Relaxed structures: ZrTe

In ZrTe, every Zr atom was replaced by Mn, Ge or Pb. Each began in the structure of ZrTe, and the atoms and the lattice relaxed within its symmetry.

GeTe (Pnma), relaxed in PBE (VASP):
{"group": "Pnma", "cell": {"a": 7.683, "b": 4.161, "c": 7.268}, "sites": [["Ge", "4c", 0.0179, 0.25, 0.7305], ["Te", "4c", 0.2254, 0.75, 0.5798]]}
